La2Au6Tl (P-3m1)

La2Au6Tl was modelled from La2Au6Al (P-3m1) by replacing Al by Tl.

Our DFT code relaxed the cell in r2SCAN, with our DFT code's soft PAW datasets, plane waves to 500 eV, Gaussian smearing of 0.1 eV. A copy was also relaxed with PBEsol (our DFT code), r2SCAN+rVV10+SOC (our DFT code) and the machine-learned potential PET-MAD-S 1.6.

Computing times, on virtual CPUs of a shared AMD EPYC server
Method | k-points | One run
r2SCAN (our DFT code) | 6×6×5 | 43 s on 1 CPU
r2SCAN (VASP) | 6×6×5 | not given
PBEsol (our DFT code) | 6×6×5 | 29 s on 1 CPU
r2SCAN+rVV10+SOC (our DFT code) | 6×6×5 | 44 s on 2 CPUs
HISS (our DFT code) | 6×6×5 | 49 s on 8 CPUs
HSE06 (our DFT code) | 6×6×5 | 46 s on 8 CPUs
PET-MAD-S 1.6 | n/a | under 1 s on 1 CPU
One run is the wall time to compute the 9-atom cell from scratch, at fixed geometry with those k-points, plus any analysis of its bands, orbitals and charges, which differs between methods.

The density of states is a broadened average over interpolated bands, and can be 20% or more from the value at the Fermi level itself.

Property | r2SCAN | PBEsol | r2SCAN+rVV10+SOC | PET-MAD-S 1.6
Formation energy (eV/atom) | −0.621 | −0.540 | −0.605 | −0.574
Volume per atom (Å³) | 23.06 | 22.21 | 22.33 | 23.05
Bulk modulus (GPa) | 89 | 98 | n/a | 85
Density of states at E_F (states/eV per atom) | 0.44 | 0.45 | 0.43 | n/a
Shear modulus (GPa) | 19 | 19 | n/a | 17
Debye temperature from elasticity (K) | 140 | 139 | n/a | 133
Highest phonon at Γ (cm⁻¹) | n/a | 146 | n/a | 137

It has no band gap in r2SCAN. It has none in HISS or HSE06 either.

At 0 K, PBEsol finds no imaginary vibration at the zone centre.

The crystal is trigonal, P-3m1 (No. 164), with a = 6.560 Å, c = 5.567 Å. Its sites are Tl 1a (0, 0, 0); La 2d (1/3, 2/3, 0.169); Au 6i (0.3775, 0.1888, 0.331).